Relaxed structures: ScPt5Si

One point defect at a time was put into ScPt5Si: Pt-on-Si antisite; Pt vacancy (11-fold site); Pt interstitial. The perfect cell has 28 atoms. Its lattice was held, and the atoms relaxed.

A neutral Pt-on-Si antisite in ScPt5Si (P4/mmm), 28-atom cell, relaxed in r2SCAN (VASP):
{"group": "I4/mmm", "cell": {"a": 7.908, "c": 14.056}, "sites": [["Pt", "2b", 0, 0, 0.5], ["Pt", "4d", 0, 0.5, 0.25], ["Pt", "4e", 0, 0, 0.2494], ["Pt", "16n", 0, 0.2489, 0.103], ["Pt", "16n", 0, 0.2577, 0.3897], ["Sc", "8f", 0.25, 0.25, 0.25], ["Si", "2a", 0, 0, 0], ["Si", "4c", 0, 0.5, 0]]}

A neutral Pt-on-Si antisite in ScPt5Si (P4/mmm), 28-atom cell, relaxed in PBEsol (Quantum ESPRESSO):
{"group": "I4/mmm", "cell": {"a": 7.857, "c": 13.925}, "sites": [["Pt", "2b", 0, 0, 0.5], ["Pt", "4d", 0, 0.5, 0.25], ["Pt", "4e", 0, 0, 0.2493], ["Pt", "16n", 0, 0.2491, 0.1036], ["Pt", "16n", 0, 0.2573, 0.3893], ["Sc", "8f", 0.25, 0.25, 0.25], ["Si", "2a", 0, 0, 0], ["Si", "4c", 0, 0.5, 0]]}

A neutral Pt vacancy (11-fold site) in ScPt5Si (P4/mmm), 28-atom cell, relaxed in r2SCAN (VASP):
27
Lattice="0 7.9081 0 -7.9081 0 0 3.954 3.954 7.0278" pbc="T T T"
Sc 0 0.029 0.018
Pt -5.945 1.977 0.019
Pt -1.963 1.977 0.019
Sc 0 3.925 0.018
Sc -3.954 3.957 0.015
Pt -5.943 5.931 0.002
Pt -1.965 5.931 0.002
Sc -3.954 7.905 0.015
Pt -3.954 1.977 2.046
Pt 0 5.931 2.037
Pt -5.968 3.9 2.062
Pt -1.94 3.9 2.062
Pt -3.954 5.931 2.063
Pt -5.968 7.962 2.062
Pt -1.94 7.962 2.062
Si -1.951 1.977 3.497
Si 1.951 1.977 3.497
Si -5.934 5.931 3.501
Si -1.974 5.931 3.501
Pt 0 9.885 4.939
Pt -1.969 3.956 4.971
Pt 1.969 3.956 4.971
Pt -3.954 5.931 4.983
Pt 0 5.931 4.956
Pt -1.969 7.906 4.971
Pt 1.969 7.906 4.971
Pt -3.954 9.885 4.974

A neutral Pt vacancy (11-fold site) in ScPt5Si (P4/mmm), 28-atom cell, relaxed in PBEsol (Quantum ESPRESSO):
27
Lattice="0 7.8569 0 -7.8569 0 0 3.9284 3.9284 6.9625" pbc="T T T"
Sc 0 0.029 0.017
Pt -5.903 1.964 0.018
Pt -1.954 1.964 0.018
Sc -3.928 3.93 0.016
Sc 0 3.899 0.017
Pt -5.908 5.893 0.001
Pt -1.949 5.893 0.001
Sc -3.928 7.855 0.016
Pt -3.928 1.964 2.026
Pt -5.926 3.882 2.034
Pt -1.931 3.882 2.034
Pt -3.928 5.893 2.035
Pt 0 5.893 2.012
Pt -5.926 7.903 2.034
Pt -1.931 7.903 2.034
Si -1.92 1.964 3.454
Si 1.92 1.964 3.454
Si -5.895 5.893 3.47
Si -1.962 5.893 3.47
Pt -1.958 3.928 4.932
Pt 1.958 3.928 4.932
Pt -3.928 5.893 4.945
Pt 0 5.893 4.92
Pt -1.958 7.857 4.932
Pt 1.958 7.857 4.932
Pt -3.928 9.821 4.927
Pt 0 9.821 4.919

A neutral Pt interstitial in ScPt5Si (P4/mmm), 28-atom cell, relaxed in r2SCAN (VASP):
{"group": "I4/mmm", "cell": {"a": 7.908, "c": 14.056}, "sites": [["Pt", "2a", 0, 0, 0], ["Pt", "8f", 0.25, 0.25, 0.25], ["Pt", "16n", 0, 0.2452, 0.395], ["Pt", "16n", 0, 0.2669, 0.1081], ["Sc", "4d", 0, 0.5, 0.25], ["Sc", "4e", 0, 0, 0.2472], ["Si", "8h", 0.2466, 0.2466, 0.5]]}

A neutral Pt interstitial in ScPt5Si (P4/mmm), 28-atom cell, relaxed in PBEsol (Quantum ESPRESSO):
{"group": "I4/mmm", "cell": {"a": 7.857, "c": 13.925}, "sites": [["Pt", "2a", 0, 0, 0], ["Pt", "8f", 0.25, 0.25, 0.25], ["Pt", "16n", 0, 0.2452, 0.3944], ["Pt", "16n", 0, 0.2669, 0.1085], ["Sc", "4d", 0, 0.5, 0.25], ["Sc", "4e", 0, 0, 0.247], ["Si", "8h", 0.2468, 0.2468, 0.5]]}
